Relaxed structures: K2Br3

Hydrostatic pressure was applied to K2Br3. The atoms and the lattice relaxed at each pressure.

K2Br3 (R-3c), unstable to distortion according to a learned potential, relaxed in PBEsol:
{"group": "R-3c", "cell": {"a": 8.716, "c": 15.999}, "sites": [["Br", "18e", 0, 0.279, 0.25], ["K", "12c", 0, 0, 0.12]]}

K2Br3 (R-3c), at 2 GPa, relaxed in PBEsol:
{"group": "R-3c", "cell": {"a": 8.483, "c": 14.593}, "sites": [["Br", "18e", 0, 0.2771, 0.25], ["K", "12c", 0, 0, 0.1115]]}

K2Br3 (R-3c), at 4 GPa, relaxed in PBEsol:
{"group": "R-3c", "cell": {"a": 8.331, "c": 13.962}, "sites": [["Br", "18e", 0, 0.2769, 0.25], ["K", "12c", 0, 0, 0.1084]]}

K2Br3 (R-3c), at 6 GPa, relaxed in PBEsol:
{"group": "R-3c", "cell": {"a": 8.216, "c": 13.554}, "sites": [["Br", "18e", 0, 0.2773, 0.25], ["K", "12c", 0, 0, 0.1069]]}

K2Br3 (R-3c), at 8 GPa, relaxed in PBEsol:
{"group": "R-3c", "cell": {"a": 8.124, "c": 13.248}, "sites": [["Br", "18e", 0, 0.2779, 0.25], ["K", "12c", 0, 0, 0.1062]]}
